Relaxed structures: YLuSc2O6

One point defect at a time was put into YLuSc2O6: O vacancy (site 2 of 2); Sc interstitial. The perfect cell has 40 atoms. Its lattice was held, and the atoms relaxed.

YLuSc2O6 (R3), relaxed in r2SCAN:
{"group": "R3", "cell": {"a": 5.523, "c": 14.408}, "sites": [["Lu", "3a", 0, 0, 0.6394], ["O", "9b", 0.0496, 0.3564, 0.9197], ["O", "9b", 0.0598, 0.7015, 0.4189], ["Sc", "3a", 0, 0, 0.3538], ["Sc", "3a", 0, 0, 0.8553], ["Y", "3a", 0, 0, 0.1357]]}

YLuSc2O6 (R3), relaxed in PBEsol:
{"group": "R3", "cell": {"a": 5.5, "c": 14.308}, "sites": [["Lu", "3a", 0, 0, 0.361], ["O", "9b", 0.0239, 0.3839, 0.4137], ["O", "9b", 0.0253, 0.632, 0.9143], ["Sc", "3a", 0, 0, 0.1446], ["Sc", "3a", 0, 0, 0.6459], ["Y", "3a", 0, 0, 0.8645]]}

YLuSc2O6 (R3), relaxed in r2SCAN+D3(BJ):
{"group": "R3", "cell": {"a": 5.511, "c": 14.332}, "sites": [["Lu", "3a", 0, 0, 0.3611], ["O", "9b", 0.0232, 0.3834, 0.4135], ["O", "9b", 0.025, 0.6314, 0.9142], ["Sc", "3a", 0, 0, 0.1447], ["Sc", "3a", 0, 0, 0.6461], ["Y", "3a", 0, 0, 0.8648]]}

A neutral O vacancy (site 2 of 2) in YLuSc2O6 (R3), 40-atom cell, relaxed in r2SCAN:
39
Lattice="0 6.3777 4.8025 -5.5233 -3.1889 4.8025 5.5233 -3.1889 4.8025" pbc="T T T"
Y -0.022 -0.013 1.966
O 1.624 0.135 3.649
O -0.709 -1.491 3.653
O -0.945 1.352 3.658
Lu -2.76 -1.594 4.407
Lu 2.768 -1.577 4.402
Lu -0.004 3.185 4.413
Sc -0.008 -0.002 5.113
O -2.09 -3.064 6.046
O 3.41 -3.072 6.033
O -4.364 -1.465 6.029
O 1.155 -1.431 6.031
O -1.83 -0.286 6.044
O 0.663 1.713 6.037
O -1.603 3.361 6.033
O 0.947 4.5 6.035
O 3.722 -0.307 6.052
Y 0.016 -3.2 6.738
Y 2.783 1.597 6.721
Y -2.762 1.607 6.76
Sc -2.808 -1.589 7.51
Sc 2.748 -1.591 7.524
Sc 0.014 3.185 7.521
O 1.625 -3.065 8.442
O -3.476 0.112 8.447
O 2.045 0.121 8.436
O 4.406 1.716 8.437
O -3.685 2.953 8.447
O 1.845 2.961 8.436
O -0.7 -4.666 8.455
O -1.117 1.725 8.452
Lu 0.01 0.02 9.225
Sc 0.001 -3.213 9.918
Sc -2.761 1.605 9.906
Sc 2.77 1.6 9.879
O 0.651 -1.481 10.83
O 0.963 1.289 10.837
O -1.595 0.2 10.854
Sc 0.001 0.003 12.327

A neutral O vacancy (site 2 of 2) in YLuSc2O6 (R3), 40-atom cell, relaxed in PBEsol:
39
Lattice="0 6.3507 4.7693 -5.4998 -3.1753 4.7693 5.4998 -3.1753 4.7693" pbc="T T T"
Y -0.026 -0.015 1.952
O -0.702 -1.481 3.629
O 1.61 0.136 3.625
O -0.943 1.341 3.634
Lu -2.748 -1.587 4.372
Lu 2.758 -1.567 4.365
Lu -0.005 3.17 4.377
Sc -0.009 -0.003 5.085
O 3.394 -3.057 5.992
O -2.08 -3.05 6.01
O -4.343 -1.463 5.99
O 1.151 -1.428 5.991
O -1.825 -0.287 6.008
O 3.706 -0.308 6.009
O 0.659 1.708 5.998
O -1.594 3.348 5.992
O 0.941 4.48 5.995
Y 0.018 -3.189 6.688
Y -2.749 1.602 6.712
Y 2.774 1.592 6.664
Sc -2.803 -1.582 7.461
Sc 2.734 -1.583 7.474
Sc 0.016 3.171 7.471
O -0.691 -4.643 8.399
O 1.611 -3.051 8.382
O -3.457 0.114 8.39
O 2.038 0.126 8.373
O -1.117 1.719 8.393
O 4.383 1.707 8.374
O -3.666 2.937 8.388
O 1.843 2.946 8.372
Lu 0.011 0.022 9.155
Sc -2.75 1.6 9.842
Sc 2.759 1.595 9.809
Sc 0.001 -3.203 9.857
O 0.649 -1.475 10.756
O -1.583 0.203 10.782
O 0.958 1.28 10.761
Sc 0.002 0.003 12.244

A neutral O vacancy (site 2 of 2) in YLuSc2O6 (R3), 40-atom cell, relaxed in r2SCAN+D3(BJ):
39
Lattice="0 6.364 4.7772 -5.5113 -3.182 4.7772 5.5113 -3.182 4.7772" pbc="T T T"
Y -0.021 -0.011 1.949
O -0.705 -1.487 3.637
O 1.62 0.136 3.633
O -0.944 1.346 3.642
Lu -2.755 -1.59 4.38
Lu 2.762 -1.574 4.373
Lu -0.004 3.178 4.383
Sc -0.007 -0.002 5.087
O -2.088 -3.057 6.019
O 3.401 -3.066 6.004
O -4.353 -1.457 6
O 1.154 -1.426 6.001
O -1.823 -0.288 6.018
O 3.715 -0.309 6.022
O 0.659 1.71 6.008
O -1.598 3.355 6.003
O 0.945 4.489 6.006
Y 0.016 -3.193 6.695
Y -2.757 1.603 6.717
Y 2.777 1.593 6.677
Sc -2.796 -1.586 7.475
Sc 2.742 -1.587 7.485
Sc 0.013 3.179 7.482
O -0.697 -4.655 8.411
O 1.619 -3.056 8.4
O -3.466 0.112 8.406
O 2.042 0.12 8.392
O -1.116 1.723 8.409
O 4.395 1.713 8.393
O -3.678 2.946 8.404
O 1.841 2.953 8.393
Lu 0.007 0.016 9.167
Sc 2.763 1.596 9.827
Sc 0 -3.205 9.864
Sc -2.756 1.602 9.855
O 0.647 -1.477 10.773
O -1.59 0.202 10.799
O 0.961 1.283 10.78
Sc 0.001 0.003 12.262

A neutral Sc interstitial in YLuSc2O6 (R3), 40-atom cell, relaxed in r2SCAN:
{"group": "R3", "cell": {"a": 11.047, "c": 14.408}, "sites": [["Lu", "3a", 0, 0, 0.3251], ["Lu", "9b", 0.0003, 0.4977, 0.3623], ["O", "9b", 0.0227, 0.6837, 0.5855], ["O", "9b", 0.0246, 0.1716, 0.5849], ["O", "9b", 0.0273, 0.3544, 0.0776], ["O", "9b", 0.0282, 0.8419, 0.0755], ["O", "9b", 0.1457, 0.4648, 0.5831], ["O", "9b", 0.1563, 0.1518, 0.7603], ["O", "9b", 0.1654, 0.0313, 0.2307], ["O", "9b", 0.1728, 0.6799, 0.0843], ["Sc", "3a", 0, 0, 0.1292], ["Sc", "3a", 0, 0, 0.5029], ["Sc", "3a", 0, 0, 0.6751], ["Sc", "9b", 0.1639, 0.8304, 0.481], ["Sc", "9b", 0.1658, 0.831, 0.9783], ["Y", "3a", 0, 0, 0.8752], ["Y", "9b", 0.0051, 0.4981, 0.8616]]}

A neutral Sc interstitial in YLuSc2O6 (R3), 40-atom cell, relaxed in PBEsol:
{"group": "R3", "cell": {"a": 11.0, "c": 14.308}, "sites": [["Lu", "3a", 0, 0, 0.8239], ["Lu", "9b", 0.0002, 0.4972, 0.863], ["O", "9b", 0.0222, 0.6844, 0.0857], ["O", "9b", 0.0246, 0.1705, 0.0856], ["O", "9b", 0.0284, 0.3556, 0.5773], ["O", "9b", 0.0288, 0.8423, 0.5749], ["O", "9b", 0.145, 0.4639, 0.083], ["O", "9b", 0.1552, 0.1514, 0.2618], ["O", "9b", 0.1656, 0.0321, 0.729], ["O", "9b", 0.1732, 0.1592, 0.9176], ["Sc", "3a", 0, 0, 0.0027], ["Sc", "3a", 0, 0, 0.1765], ["Sc", "3a", 0, 0, 0.6282], ["Sc", "9b", 0.0001, 0.5035, 0.6478], ["Sc", "9b", 0.1658, 0.8304, 0.4779], ["Y", "3a", 0, 0, 0.377], ["Y", "9b", 0.0047, 0.4974, 0.3615]]}

A neutral Sc interstitial in YLuSc2O6 (R3), 40-atom cell, relaxed in r2SCAN+D3(BJ):
{"group": "R3", "cell": {"a": 11.023, "c": 14.332}, "sites": [["Lu", "3a", 0, 0, 0.3244], ["Lu", "9b", 0.0001, 0.4972, 0.3631], ["O", "9b", 0.0225, 0.6842, 0.5857], ["O", "9b", 0.0248, 0.1715, 0.5853], ["O", "9b", 0.028, 0.3555, 0.0772], ["O", "9b", 0.0288, 0.8418, 0.0753], ["O", "9b", 0.1451, 0.4642, 0.583], ["O", "9b", 0.1562, 0.152, 0.7609], ["O", "9b", 0.166, 0.0325, 0.2295], ["O", "9b", 0.1729, 0.68, 0.084], ["Sc", "3a", 0, 0, 0.1283], ["Sc", "3a", 0, 0, 0.5027], ["Sc", "3a", 0, 0, 0.6756], ["Sc", "9b", 0.1634, 0.83, 0.4811], ["Sc", "9b", 0.1656, 0.8305, 0.9781], ["Y", "3a", 0, 0, 0.8763], ["Y", "9b", 0.0051, 0.4977, 0.8621]]}
